Relaxed structures: Pd2CuSn

In Pd2CuSn, every Pd atom was replaced by Ni, Ag or In. Each began in the structure of Pd2CuSn, and the atoms and the lattice relaxed within its symmetry.

Pd2CuSn (P-6m2), unstable to distortion according to a learned potential, relaxed in PBEsol (GPAW):
{"group": "P-6m2", "cell": {"a": 3.844, "c": 5.509}, "sites": [["Cu", "1a", 0, 0, 0], ["Pd", "2i", "2/3", "1/3", 0.241], ["Sn", "1d", "1/3", "2/3", 0.5]]}

Pd2CuSn (P-6m2), unstable to distortion according to a learned potential, relaxed in RPBE (VASP):
{"group": "P-6m2", "cell": {"a": 3.955, "c": 5.63}, "sites": [["Cu", "1a", 0, 0, 0], ["Pd", "2i", "2/3", "1/3", 0.243], ["Sn", "1d", "1/3", "2/3", 0.5]]}

Pd2CuSn (P-6m2), unstable to distortion according to a learned potential, relaxed in PBE (SIESTA):
{"group": "P-6m2", "cell": {"a": 3.932, "c": 5.584}, "sites": [["Cu", "1a", 0, 0, 0], ["Pd", "2i", "2/3", "1/3", 0.2402], ["Sn", "1d", "1/3", "2/3", 0.5]]}

Ni2CuSn (P-6m2), unstable to distortion according to a learned potential, relaxed in RPBE (VASP):
{"group": "P-6m2", "cell": {"a": 3.849, "c": 5.014}, "sites": [["Cu", "1a", 0, 0, 0], ["Ni", "2i", "2/3", "1/3", 0.2385], ["Sn", "1d", "1/3", "2/3", 0.5]]}

Ni2CuSn (P-6m2), unstable to distortion according to a learned potential, relaxed in PBE (SIESTA):
{"group": "P-6m2", "cell": {"a": 3.816, "c": 4.955}, "sites": [["Cu", "1a", 0, 0, 0], ["Ni", "2i", "2/3", "1/3", 0.2365], ["Sn", "1d", "1/3", "2/3", 0.5]]}

Ag2CuSn (P-6m2), held on the lattice of Pd2CuSn, relaxed in PBEsol (GPAW):
{"group": "P-6m2", "cell": {"a": 3.844, "c": 5.509}, "sites": [["Ag", "2i", "2/3", "1/3", 0.2359], ["Cu", "1a", 0, 0, 0], ["Sn", "1d", "1/3", "2/3", 0.5]]}

Ag2CuSn (P-6m2), held on the lattice of Pd2CuSn, relaxed in RPBE (VASP):
{"group": "P-6m2", "cell": {"a": 3.955, "c": 5.631}, "sites": [["Ag", "2i", "2/3", "1/3", 0.2362], ["Cu", "1a", 0, 0, 0], ["Sn", "1d", "1/3", "2/3", 0.5]]}

Ag2CuSn (P-6m2), held on the lattice of Pd2CuSn, relaxed in PBE (SIESTA):
{"group": "P-6m2", "cell": {"a": 3.932, "c": 5.585}, "sites": [["Ag", "2i", "2/3", "1/3", 0.2346], ["Cu", "1a", 0, 0, 0], ["Sn", "1d", "1/3", "2/3", 0.5]]}
